Relaxed structures: InGa4AlN6

The amount of Fe in InGa4AlN6 was varied, by putting it in place of one Ga atom (site 2 of 4) in cells of 36 and 12 atoms. In each cell the atoms and the lattice relaxed.

Fe substituting for Ga (site 2 of 4) in InGa4AlN6 (P3m1), 8.33% Fe, spin-polarized, relaxed in PBEsol (VASP):
{"group": "P31m", "cell": {"a": 5.584, "c": 15.825}, "sites": [["Al", "1a", 0, 0, 0.9903], ["Al", "2b", "1/3", "2/3", 0.9903], ["Fe", "1a", 0, 0, 0.6681], ["Ga", "1a", 0, 0, 0.3424], ["Ga", "2b", "1/3", "2/3", 0.3422], ["Ga", "2b", "1/3", "2/3", 0.6676], ["Ga", "3c", 0, 0.3334, 0.8304], ["Ga", "3c", 0, 0.3338, 0.505], ["In", "3c", 0, 0.3332, 0.1635], ["N", "1a", 0, 0, 0.2208], ["N", "1a", 0, 0, 0.5446], ["N", "1a", 0, 0, 0.8708], ["N", "2b", "1/3", "2/3", 0.2207], ["N", "2b", "1/3", "2/3", 0.5445], ["N", "2b", "1/3", "2/3", 0.8708], ["N", "3c", 0, 0.3333, 0.0256], ["N", "3c", 0, 0.3335, 0.3817], ["N", "3c", 0, 0.336, 0.7074]]}

Fe substituting for Ga (site 2 of 4) in InGa4AlN6 (P3m1), 25% Fe, spin-polarized, relaxed in PBEsol (VASP):
12
Lattice="1.6032 -2.7768 0 -3.2063 0 0 0 0 -15.8693" pbc="T T T"
Al 0 -1.851 -15.716
N 0 -1.851 -13.822
Ga 0 0 -13.174
N 0 0 -11.218
Fe 0 -1.851 -10.591
N 0 -1.851 -8.645
Ga 0 0 -8.017
N 0 0 -6.059
Ga 0 -1.851 -5.433
N 0 -1.851 -3.509
In 0 0 -2.592
N 0 0 -0.407
